Relaxed structures: Ti5NbRu6

One point defect at a time was put into Ti5NbRu6: Ti vacancy (site 1 of 3); Ti vacancy (site 2 of 3); Ti-on-Ru antisite (next to 2 Nb and 6 Ti). The perfect cell has 24 atoms. Its lattice was held, and the atoms relaxed.

Ti5NbRu6 (I4/mmm), relaxed in PBEsol (VASP):
{"group": "I4/mmm", "cell": {"a": 4.327, "c": 18.382}, "sites": [["Nb", "2a", 0, 0, 0], ["Ru", "4d", 0, 0.5, 0.25], ["Ru", "8g", 0, 0.5, 0.0848], ["Ti", "2b", 0, 0, 0.5], ["Ti", "4e", 0, 0, 0.1683], ["Ti", "4e", 0, 0, 0.3327]]}

A neutral Ti vacancy (site 1 of 3) in Ti5NbRu6 (I4/mmm), 24-atom cell, relaxed in r2SCAN (VASP):
23
Lattice="4.3636 4.3636 0 4.3636 -4.3636 0 -2.1818 -2.1818 -9.2566" pbc="T T T"
Nb 2.182 -2.182 -9.249
Ti 0 0 -9.202
Ti 4.364 0 -9.155
Nb 2.182 2.182 -9.246
Ru 2.194 -4.363 -7.705
Ru 0 -2.169 -7.705
Ru 4.363 -2.194 -7.705
Ru 2.169 0 -7.705
Ti 0 0 -6.159
Ti 2.182 -2.182 -6.134
Ti 2.182 2.182 -6.132
Ru 2.193 -4.363 -4.626
Ru 0 -2.17 -4.626
Ru 4.363 -2.193 -4.626
Ru 2.17 0 -4.626
Ti 0 0 -3.17
Ti 4.364 0 -3.231
Ti 2.182 -2.182 -3.103
Ti 2.182 2.182 -3.103
Ru 4.358 -2.175 -1.556
Ru 2.188 -0.006 -1.556
Ru 6.539 0.006 -1.556
Ru 4.369 2.175 -1.556

A neutral Ti vacancy (site 1 of 3) in Ti5NbRu6 (I4/mmm), 24-atom cell, relaxed in PBEsol (VASP):
23
Lattice="4.3266 4.3266 0 4.3266 -4.3266 0 -2.1633 -2.1633 -9.1911" pbc="T T T"
Nb 2.163 -2.163 -9.179
Nb 2.163 2.163 -9.178
Ti 0 0 -9.139
Ti 4.327 0 -9.099
Ru 2.168 -4.327 -7.64
Ru 0 -2.159 -7.64
Ru 4.327 -2.168 -7.64
Ru 2.159 0 -7.64
Ti 2.163 -2.163 -6.092
Ti 0 0 -6.116
Ti 2.163 2.163 -6.09
Ru 2.168 -4.327 -4.599
Ru 0 -2.158 -4.599
Ru 4.327 -2.168 -4.599
Ru 2.158 0 -4.599
Ti 4.327 0 -3.199
Ti 2.163 -2.163 -3.086
Ti 0 0 -3.144
Ti 2.163 2.163 -3.084
Ru 4.321 -2.157 -1.55
Ru 2.17 -0.005 -1.55
Ru 6.484 0.005 -1.55
Ru 4.332 2.157 -1.55

A neutral Ti vacancy (site 2 of 3) in Ti5NbRu6 (I4/mmm), 24-atom cell, relaxed in r2SCAN (VASP):
23
Lattice="4.3636 4.3636 0 4.3636 -4.3636 0 -2.1818 -2.1818 -9.2566" pbc="T T T"
Ti 4.364 0 -9.253
Nb 2.182 -2.182 -9.208
Nb 2.182 2.182 -9.164
Ru 2.182 -4.353 -7.704
Ru 0.01 -2.181 -7.704
Ru 4.353 -2.182 -7.704
Ru 2.181 -0.01 -7.704
Ti 0 0 -6.155
Ti 4.364 0 -6.153
Ti 2.182 -2.182 -6.125
Ru 2.182 -4.351 -4.626
Ru 0.013 -2.182 -4.626
Ru 4.351 -2.182 -4.626
Ru 2.182 -0.013 -4.626
Ti 2.182 2.182 -3.214
Ti 2.182 -2.182 -3.144
Ti 0 0 -3.121
Ti 4.364 0 -3.124
Ru 4.371 -2.189 -1.553
Ru 2.175 0.007 -1.553
Ru 6.553 -0.007 -1.553
Ru 4.356 2.189 -1.553
Ti 2.182 2.182 -0.003

A neutral Ti vacancy (site 2 of 3) in Ti5NbRu6 (I4/mmm), 24-atom cell, relaxed in PBEsol (VASP):
23
Lattice="4.3266 4.3266 0 4.3266 -4.3266 0 -2.1633 -2.1633 -9.1911" pbc="T T T"
Ti 0 0 -9.19
Ti 4.327 0 -9.184
Nb 2.163 -2.163 -9.144
Nb 2.163 2.163 -9.108
Ru 2.163 -4.323 -7.638
Ru 0.003 -2.163 -7.638
Ru 4.323 -2.163 -7.638
Ru 2.163 -0.003 -7.638
Ti 2.163 -2.163 -6.083
Ti 0 0 -6.112
Ti 4.327 0 -6.11
Ru 2.163 -4.321 -4.599
Ru 0.006 -2.163 -4.599
Ru 4.321 -2.163 -4.599
Ru 2.163 -0.006 -4.599
Ti 2.163 2.163 -3.185
Ti 2.163 -2.163 -3.12
Ti 0 0 -3.103
Ti 4.327 0 -3.103
Ru 4.334 -2.17 -1.547
Ru 2.156 0.007 -1.547
Ru 6.497 -0.007 -1.547
Ru 4.32 2.17 -1.547

A neutral Ti-on-Ru antisite (next to 2 Nb and 6 Ti) in Ti5NbRu6 (I4/mmm), 24-atom cell, relaxed in r2SCAN (VASP):
24
Lattice="4.3636 4.3636 0 4.3636 -4.3636 0 -2.1818 -2.1818 -9.2566" pbc="T T T"
Ti 4.364 -4.351 -9.239
Ti 4.363 -0.012 -9.239
Ru 2.182 -4.364 -7.677
Ru 0 -2.182 -7.677
Ru 4.364 -2.182 -7.694
Ru 2.182 0 -7.685
Ti 0.002 -0.002 -6.16
Ti 4.362 0.002 -6.16
Ti 2.181 -2.18 -6.142
Ti 2.183 2.18 -6.142
Ru 2.182 -4.364 -4.635
Ru 0 -2.182 -4.638
Ru 4.364 -2.182 -4.648
Ru 2.182 0 -4.638
Ti 4.358 -4.363 -3.122
Ti 2.181 -2.198 -3.106
Ti 6.546 -2.166 -3.106
Ti 4.37 0 -3.122
Ru 4.364 -2.182 -1.572
Ru 6.545 0 -1.57
Ru 4.364 2.182 -1.572
Ti 2.182 0 -1.534
Nb 0.002 0 0
Nb 4.362 0 0

A neutral Ti-on-Ru antisite (next to 2 Nb and 6 Ti) in Ti5NbRu6 (I4/mmm), 24-atom cell, relaxed in PBEsol (VASP):
24
Lattice="4.3266 4.3266 0 4.3266 -4.3266 0 -2.1633 -2.1633 -9.1911" pbc="T T T"
Ti 4.327 -4.317 -9.175
Ti 4.326 -0.01 -9.175
Ru 2.163 -4.327 -7.619
Ru 0 -2.163 -7.619
Ru 4.327 -2.163 -7.641
Ru 2.163 0 -7.629
Ti 2.162 -2.161 -6.098
Ti 0.002 -0.001 -6.116
Ti 4.324 0.001 -6.116
Ti 2.165 2.161 -6.098
Ru 2.163 -4.327 -4.598
Ru 0 -2.163 -4.604
Ru 4.327 -2.163 -4.614
Ru 2.163 0 -4.608
Ti 4.323 -4.326 -3.098
Ti 2.162 -2.175 -3.084
Ti 6.491 -2.151 -3.084
Ti 4.33 0 -3.098
Ru 4.327 -2.163 -1.564
Ru 6.49 0 -1.562
Ru 4.327 2.163 -1.563
Ti 2.163 0 -1.528
Nb 0.004 0 -0.001
Nb 4.323 0 -0.001
